Crystal record: AgZnSO4F (C2/c)

This crystal was built from NaZnSO4F (C2/c) by replacing Na by Ag.

We optimised the atoms and lattice with plane-wave HSE06 in our DFT code, keeping the symmetry. We then ran G0W0@r2SCAN (VASP) on the result. For comparison we relaxed it with r2SCAN (our DFT code).

Computing times, on virtual CPUs of a shared AMD EPYC server
Method | k-points | One run
HSE06 (our DFT code) | 4×4×3 | 71 s on 2 CPUs
r2SCAN (our DFT code) | 5×5×4 | 81 s on 1 CPU
r2SCAN+D3(BJ)-ATM (our DFT code) | 5×5×4 | 42 s on 1 CPU
CAM-B3LYP (our DFT code) | 3×3×2 | 62 s on 1 CPU
G0W0@r2SCAN (VASP) | 3×3×2 | not given
evGW@r2SCAN (VASP) | 2×2×2 | not given
G0W0+BSE (VASP) | 4×4×3 | not given
One run is the wall time to compute the 16-atom cell from scratch, at fixed geometry with those k-points, plus any analysis of its bands, orbitals and charges, which differs between methods. Semilocal runs correct the energies, forces and stresses of HSE06 (our DFT code) and CAM-B3LYP (our DFT code) for a coarse k-mesh, and a single run's time leaves them out. The time of a method with +BSE in its name includes its semilocal bands and screening, but not the run whose gap it borrows.

The G0W0@r2SCAN gap is rough, as its basis and k-mesh aren't fully converged. The formation energy's elemental references include the S8 molecule.

{"space_group": "C2/c (No. 15)", "abc_angstrom": [6.835, 8.84, 7.254], "angles": [90, 114.6, 90], "sites": [["O", "8f", 0.0946, 0.2178, 0.1404], ["O", "8f", 0.1674, 0.4123, 0.3963], ["F", "4e", 0, 0.0766, 0.75], ["Ag", "4e", 0, 0.6599, 0.25], ["S", "4e", 0, 0.3139, 0.25], ["Zn", "4a", 0, 0, 0]]}

Zn has 2 F at 1.94 and 4 O at 2.15 to 2.22 Å; Ag has 1 F at 2.33 and 4 O at 2.49 to 2.60 Å; S has 4 O at 1.48 Å.

At 0 K, HSE06 finds no imaginary vibration at the zone centre, though PBEsol in our DFT code finds almost no stiffness against one strain.

Method | Band gap (eV) | Formation energy (eV/atom) | Volume per atom (Å³) | Harmonic-mean electron mass (m_e)
HSE06 | 4.53 | −1.431 | 12.45 | n/a
G0W0@r2SCAN | 5.43 | n/a | n/a | n/a
r2SCAN | 3.11 | −1.495 | 12.08 | 0.454

evGW@r2SCAN tends to overestimate gaps. The self-consistent evGW@r2SCAN in the program VASP gives a band gap of 6.37 eV. CAM-B3LYP typically makes a semiconductor's gap 2.5 eV too wide. The hybrid CAM-B3LYP in our DFT code disagrees on the band gap, giving 7.79 eV. Excitons were added by the Bethe-Salpeter equation (G0W0+BSE, in VASP), on r2SCAN bands moved rigidly to the gap of G0W0@r2SCAN. In tests, such excitons' binding energies lay 10 to 90% above those of published calculations. The ions are held still. In a polar crystal their screening weakens the real binding, at times severalfold if it is well under 1 eV. The equation's k-mesh and limited bands can put its refractive index 5% off, or 10% near the absorption edge. Too narrow a borrowed gap puts the excitons too low by as much, and an index too high. In G0W0+BSE, the lowest direct exciton's binding energy is 1.32 eV and the mean refractive index at 589 nm is 1.70. The binding energy counts from the smallest direct gap, and that exciton is dark or weak.